Computed properties of TiVNb6 (P4/mmm)

This crystal was derived from TiVMo6 (P4/mmm) by replacing Mo by Nb.

How was it computed?
The DFT code relaxed the cell in r2SCAN, with the DFT code's soft PAW datasets, plane waves to 500 eV, Gaussian smearing of 0.1 eV. That geometry also served for the hybrid HSE06 and the hybrid HISS+SOC. A copy was also relaxed with PBEsol.

Computing times, on virtual CPUs of a shared Intel Xeon server
Method | k-points | One run
r2SCAN | 9×9×6 | 1.7 min on 1 CPU
PBEsol | 9×9×6 | 67 s on 1 CPU
r2SCAN+SOC | 9×9×6 | 2 min on 2 CPUs
HSE06 | 7×7×5 | 91 s on 6 CPUs
HISS+SOC | 7×7×5 | 7 min on 16 CPUs
One run is the wall time to compute the 8-atom cell from scratch, at fixed geometry with those k-points, plus any analysis of its bands, orbitals and charges, which differs between methods.

HSE06 tends to make a metal's bands too wide and its moments too large, so a GGA is often nearer to measurement. HISS+SOC tends to make a metal's bands too wide and its moments too large, so a GGA is often nearer to measurement. HISS is a doubly range-separated hybrid on PBE, with exact exchange only at middle range. The density of states is a broadened average over interpolated bands, and can be 20% or more from the value at the Fermi level itself.

What does the calculation predict?
Property | Method and value
Formation energy (eV/atom) | r2SCAN gives 0.045, PBEsol gives 0.040
Volume per atom (Å³) | r2SCAN gives 17.33, PBEsol gives 16.83
Bulk modulus (GPa) | PBEsol gives 171
Density of states at E_F (states/eV per atom) | r2SCAN gives 1.62, HSE06 gives 1.29, PBEsol gives 1.67, HISS+SOC gives 1.22
Highest phonon at Γ (cm⁻¹) | PBEsol gives 231

It has no band gap in r2SCAN. It has none in HSE06 or HISS+SOC either. The machine-learned potential PET-MAD-S 1.6 disagrees on the bulk modulus, giving 124 GPa.

What is known of its stability?
At 0 K, PBEsol finds an imaginary vibration in a supercell of 144 atoms, which may only come from too few k-points. In r2SCAN it is unstable against its elements.

Where are the atoms?
The crystal is tetragonal (P4/mmm). Its primitive cell in extended XYZ format, in Å:
8
Lattice="4.5969 0 0 0 4.5969 0 0 0 6.5609" pbc="T T T"
Ti 0 0 0
V 2.298 2.298 3.28
Nb 0 0 3.28
Nb 2.298 2.298 0
Nb 0 2.298 1.696
Nb 0 2.298 4.865
Nb 2.298 0 1.696
Nb 2.298 0 4.865